Relaxed structures: Li2TaNbO6

Shear strain was applied to Li2TaNbO6 between [010] and [001]. The strain is the decrease of the right angle between them, in hundredths of a radian. Indices refer to the conventional cell of the ordered crystal (Pmm2). On the tetragonal axes of the simpler crystal in which Nb and Ta aren't told apart, [001] is of the type <001> and [010] is of the type <100>. Only the atoms relaxed in the strained cells.

Li2TaNbO6 (Pmm2), +1.2% shear strain between [010] and [001], relaxed in PBE (VASP):
{"group": "Pm", "cell": {"a": 4.102, "b": 3.941, "c": 7.883, "beta": 90.69}, "sites": [["Li", "1b", 0.2717, 0.5, 0.2535], ["Li", "1b", 0.272, 0.5, 0.7504], ["Nb", "1a", 0.0157, 0, 0.4999], ["O", "1a", 0.098, 0, 0.7492], ["O", "1a", 0.0985, 0, 0.2502], ["O", "1a", 0.5761, 0, 0.9986], ["O", "1a", 0.5794, 0, 0.4985], ["O", "1b", 0.0976, 0.5, 0.9998], ["O", "1b", 0.0993, 0.5, 0.4999], ["Ta", "1a", 0.0223, 0, 0]]}

Li2TaNbO6 (Pmm2), +2.4% shear strain between [010] and [001], relaxed in PBE (VASP):
{"group": "Pm", "cell": {"a": 4.103, "b": 3.941, "c": 7.883, "beta": 91.38}, "sites": [["Li", "1b", 0.2719, 0.5, 0.7523], ["Li", "1b", 0.2721, 0.5, 0.2554], ["Nb", "1a", 0.0157, 0, 0.4999], ["O", "1a", 0.0976, 0, 0.749], ["O", "1a", 0.0986, 0, 0.2499], ["O", "1a", 0.576, 0, 0.9973], ["O", "1a", 0.5794, 0, 0.497], ["O", "1b", 0.0976, 0.5, 0.9995], ["O", "1b", 0.0994, 0.5, 0.4998], ["Ta", "1a", 0.0223, 0, 0.9999]]}

Li2TaNbO6 (Pmm2), +3.6% shear strain between [010] and [001], relaxed in PBE (VASP):
{"group": "Pm", "cell": {"a": 4.103, "b": 3.941, "c": 7.884, "beta": 92.06}, "sites": [["Li", "1b", 0.2723, 0.5, 0.2573], ["Li", "1b", 0.2724, 0.5, 0.7543], ["Nb", "1a", 0.0157, 0, 0.4998], ["O", "1a", 0.097, 0, 0.7487], ["O", "1a", 0.0986, 0, 0.2496], ["O", "1a", 0.5758, 0, 0.996], ["O", "1a", 0.5794, 0, 0.4955], ["O", "1b", 0.0975, 0.5, 0.9993], ["O", "1b", 0.0995, 0.5, 0.4996], ["Ta", "1a", 0.0221, 0, 0.9999]]}
